Cs8SeSTe2 (P2/m)

Cs8SeSTe2 was derived from Rb4SeTe (R-3m) by replacing 50% of the Se by S in an ordered pattern, then replacing Rb by Cs.

Method
We optimised the atoms and lattice with plane-wave HSE06 in VASP, keeping the symmetry. For comparison we relaxed it with r2SCAN (VASP) and the machine-learned potential PET-OMat-S.

Computing times, on virtual CPUs of a shared Intel Xeon server
Method | k-points | One run
HSE06 (VASP) | 3×2×2 | 6.6 min on 16 CPUs
r2SCAN (VASP) | 5×3×3 | 4.8 min on 4 CPUs
SCAN+rVV10 (VASP) | 5×3×3 | 8.4 min on 2 CPUs
r2SCAN+rVV10 (VASP) | 5×3×3 | 11 min on 2 CPUs
r2SCAN50 (VASP) | 3×2×2 | 4.4 min on 16 CPUs
PET-OMat-S | n/a | under 1 s on 1 CPU
One run is the wall time to compute the 12-atom cell from scratch, at fixed geometry with those k-points, plus any analysis of its bands, orbitals and charges, which differs between methods. Semilocal runs correct the energies, forces and stresses of HSE06 (VASP) for a coarse k-mesh, and a single run's time leaves them out.

Spin-orbit coupling is left out of the properties listed below, though the crystal holds Te. The formation energy's elemental references include the S8 molecule. The HSE06 k-mesh is coarse, which can put its gap about 0.05 eV off.

Structure
The crystal is monoclinic, P2/m (No. 10), with a = 10.586 Å, b = 6.111 Å, c = 10.589 Å, β = 109.5°. Its sites are S 1f (0, 1/2, 1/2); Se 1g (1/2, 0, 1/2); Cs 2m (0.1253, 0, 0.3893), 2n (0.3653, 1/2, 0.6106), 2n (0.1178, 1/2, 0.8555), 2m (0.3788, 0, 0.1379); Te 1a (0, 0, 0), 1e (1/2, 1/2, 0).

Properties
Property | HSE06 | r2SCAN | PET-OMat-S
Band gap (eV) | 2.55 | 2.13 | n/a
Formation energy (eV/atom) | −1.126 | −1.237 | −1.043
Volume per atom (Å³) | 53.80 | 53.79 | 54.83
Bulk modulus (GPa) | n/a | n/a | 11
Harmonic-mean electron mass (m_e) | 0.335 | 0.341 | n/a

In HSE06 the gap is nearly direct; the conduction edge is mainly Cs s and Te s. r2SCAN50 typically makes a semiconductor's gap 2.2 eV too wide. The hybrid r2SCAN50 in the program VASP disagrees on the band gap, giving 4.58 eV.

Stability
At 0 K, PET-OMat-S finds no imaginary vibration in a supercell of 24 atoms.